Orthorhombic NbNH from first principles

NbNH was built from NbNF (Pmn21; itself made from NbO2 by substitution) by replacing F by H.

The geometry is from r2SCAN (VASP, 520 eV cutoff) under symmetry constraints. Values from PBEsol (Quantum ESPRESSO) and the machine-learned potential SevenNet-0 follow a separate relaxation.

Computing times, on virtual CPUs of a shared Intel Xeon server
Method | k-points | One run
r2SCAN (VASP) | 13×7×8 | not given
PBEsol (Quantum ESPRESSO) | 13×7×8 | 89 s on 2 CPUs
TPSS (VASP) | 13×7×8 | not given
SevenNet-0 | n/a | under 1 s on 1 CPU
One run is the wall time to compute the 6-atom cell from scratch, at fixed geometry with those k-points, plus any analysis of its bands, orbitals and charges, which differs between methods.

The cell's proportions changed by 60% as it relaxed. The density of states is a broadened average over interpolated bands, and can be 20% or more from the value at the Fermi level itself.

{"space_group": "Pmn21 (No. 31)", "abc_angstrom": [3.239, 3.64, 4.771], "angles": [90, 90, 90], "sites": [["N", "2a", 0, 0.2956, 0.7602], ["H", "2a", 0, 0.2043, 0.2522], ["Nb", "2a", 0, 0.8036, 0.9875]]}

Method | Formation energy (eV/atom) | Volume per atom (Å³) | Bulk modulus (GPa) | Density of states at E_F (states/eV per atom)
r2SCAN | −0.613 | 9.38 | n/a | 0.72
PBEsol | −0.606 | 9.18 | n/a | 0.70
SevenNet-0 | −0.539 | 9.58 | 177 | n/a

It has no band gap in r2SCAN, and the states at the Fermi level are mainly Nb d. Local-orbital LDA in the program SIESTA disagrees on the formation energy, giving −0.941 eV/atom.

At 0 K, SevenNet-0 finds no imaginary vibration in a supercell of 48 atoms.